KY2MnO5 (Immm)

The starting structure is a calculated one, made by putting other elements into a structure from the Materials Project or the Crystallography Open Database and relaxing it with the learned potential PET-OMat.

Our DFT code relaxed the cell in r2SCAN, with our DFT code's soft PAW datasets, plane waves to 500 eV, Gaussian smearing of 0.1 eV. A copy was also relaxed with PBEsol (our DFT code) and the machine-learned potential SevenNet-0.

Computing times, on virtual CPUs of a shared AMD EPYC server
Method | k-points | One run
r2SCAN (our DFT code) | 8×8×8 | 2.2 min on 1 CPU
r2SCAN (GPAW) | 8×8×8 | not given
PBEsol (our DFT code) | 8×8×8 | 81 s on 1 CPU
r2SCAN-L (VASP) | 8×8×8 | not given
r2SCAN+rVV10 (our DFT code) | 8×8×8 | 73 s on 1 CPU
HISS (our DFT code) | 8×8×8 | 59 s on 12 CPUs
HSE06 (our DFT code) | 8×8×8 | 69 s on 12 CPUs
SevenNet-0 | n/a | under 1 s on 1 CPU
One run is the wall time to compute the 9-atom cell from scratch, at fixed geometry with those k-points, plus any analysis of its bands, orbitals and charges, which differs between methods.

A machine-learned potential finds that this structure, once disturbed, distorts and gains at least 6 meV per atom. r2SCAN often misses the gap of magnetic compounds like this one. The formation energy's elemental references include antiferromagnetic fcc Mn. The density of states is a broadened average over interpolated bands, and can be 20% or more from the value at the Fermi level itself. Bulk KY2MnO5 was computed with parallel spins. At its relaxed geometry under PBEsol, the lower of two antiparallel starts ends about 30 meV per magnetic atom higher, and no other order was tried. The k-mesh alone can make changes of about 3% in the density of states, so its trend here is hardly resolved.

Method | Formation energy (eV/atom) | Spin moment per atom (μB) | Volume per atom (Å³) | Density of states within 0.4 eV of E_F (states/eV per atom)
r2SCAN | −3.011 | 0.44 | 13.45 | 0.17
PBEsol | −2.753 | 0.44 | 13.20 | 0.18
SevenNet-0 | n/a | n/a | 13.92 | n/a

It has no band gap in r2SCAN, and the states at the Fermi level are mainly Mn d and O p. PBEsol+DMFT in the program w2dynamics has no result, as its Monte Carlo chains stayed in different states.

At 0 K, SevenNet-0 finds it unstable against strain.

The crystal is orthorhombic, Immm (No. 71), with a = 3.728 Å, b = 5.822 Å, c = 11.155 Å. Its sites are O 2d (0, 1/2, 0), 8l (0, 0.226, 0.3515); K 2a (0, 0, 0); Mn 2c (0, 0, 1/2); Y 4j (0, 1/2, 0.2120).